Crystal record: SnGe2Sb6S3Te9 (Cm)

SnGe2Sb6S3Te9 was built from GeSb2STe3 (R3m; itself made from GeSb2Te4 by substitution) by replacing 33.3% of the Ge by Sn in an ordered pattern.

How was it computed?
Our DFT code relaxed the cell in rVV10, with our DFT code's soft PAW datasets, plane waves to 420 eV, Gaussian smearing of 0.02 eV.

Computing times, on virtual CPUs of a shared Intel Xeon (Granite Rapids) server
Method | k-points | One run
rVV10 (our DFT code) | 3×3×2 | 3.9 min on 2 CPUs
r2SCAN+rVV10+SOC (our DFT code) | 3×3×2 | 6 min on 6 CPUs
HSE06 (VASP) | 2×2×1 | not given
One run is the wall time to compute the 21-atom cell from scratch, at fixed geometry with those k-points, plus any analysis of its bands, orbitals and charges, which differs between methods.

The formation energy's elemental references include the S8 molecule. The geometry comes from the rVV10 functional, which tends to make lattice constants too large, by up to about 3%.

Where are the atoms?
data_SnGe2Sb6S3Te9
_symmetry_space_group_name_H-M 'Cm'
_symmetry_Int_Tables_number 8
_cell_length_a 7.393
_cell_length_b 12.818
_cell_length_c 14.04
_cell_angle_alpha 90
_cell_angle_beta 100.25
_cell_angle_gamma 90
loop_
_atom_site_label
_atom_site_fract_x
_atom_site_fract_y
_atom_site_fract_z
S1 0.7138 0 0.1365
S2 0.2111 0.1675 0.1354
Sn1 0.5707 0 0.7141
Ge1 0.0688 0.1665 0.7083
Sb1 0.4211 0.3334 0.2612
Sb2 0.4211 0 0.2607
Sb3 0.0065 0.3338 0.0173
Sb4 0.0049 0 0.0172
Te1 0.8805 0 0.5998
Te2 0.3582 0.1741 0.5999
Te3 0.1292 0.3342 0.3871
Te4 0.1317 0 0.3871
Te5 0.2973 0.3318 0.8889
Te6 0.2927 0 0.8886

Sn has 6 Te at 3.02 to 3.47 Å; Ge has 3 Te at 2.84 Å; Sb has 3 S at 2.95 to 3.02 and 3 Te at 3.01 to 3.05 Å.

What does the calculation predict?
Method | Formation energy (eV/atom) | Volume per atom (Å³)
rVV10 | −0.199 | 31.17